Relaxed structures: Pb4SSe2Te

Hydrostatic pressure was applied to Pb4SSe2Te. The atoms and the lattice relaxed at each pressure.

Pb4SSe2Te (Pmm2), relaxed in PBEsol (Quantum ESPRESSO):
{"group": "Pmm2", "cell": {"a": 4.345, "b": 12.268, "c": 4.369}, "sites": [["Pb", "1c", 0.5, 0, 0.7846], ["Pb", "1d", 0.5, 0.5, 0.7466], ["Pb", "2g", 0, 0.2377, 0.2602], ["S", "1a", 0, 0, 0.2227], ["Se", "2h", 0.5, 0.2474, 0.7424], ["Te", "1b", 0, 0.5, 0.241]]}

Pb4SSe2Te (Pmm2), at 1.5 GPa, relaxed in PBEsol (Quantum ESPRESSO):
{"group": "Pmm2", "cell": {"a": 4.307, "b": 12.16, "c": 4.314}, "sites": [["Pb", "1c", 0.5, 0, 0.7722], ["Pb", "1d", 0.5, 0.5, 0.7482], ["Pb", "2g", 0, 0.2377, 0.2555], ["S", "1a", 0, 0, 0.2317], ["Se", "2h", 0.5, 0.2477, 0.7461], ["Te", "1b", 0, 0.5, 0.2446]]}

Pb4SSe2Te (started in Pmm2), at 3 GPa, relaxed in PBEsol (Quantum ESPRESSO):
{"group": "P4/mmm", "cell": {"a": 4.271, "c": 12.064}, "sites": [["Pb", "1c", 0.5, 0.5, 0], ["Pb", "1d", 0.5, 0.5, 0.5], ["Pb", "2g", 0, 0, 0.2624], ["S", "1b", 0, 0, 0.5], ["Se", "2h", 0.5, 0.5, 0.252], ["Te", "1a", 0, 0, 0]]}

Pb4SSe2Te (Pmm2), at 4.5 GPa, relaxed in PBEsol (Quantum ESPRESSO):
{"group": "Pmm2", "cell": {"a": 4.24, "b": 11.976, "c": 4.24}, "sites": [["Pb", "1c", 0.5, 0, 0.75], ["Pb", "1d", 0.5, 0.5, 0.75], ["Pb", "2g", 0, 0.2377, 0.25], ["S", "1a", 0, 0, 0.2501], ["Se", "2h", 0.5, 0.2483, 0.75], ["Te", "1b", 0, 0.5, 0.25]]}
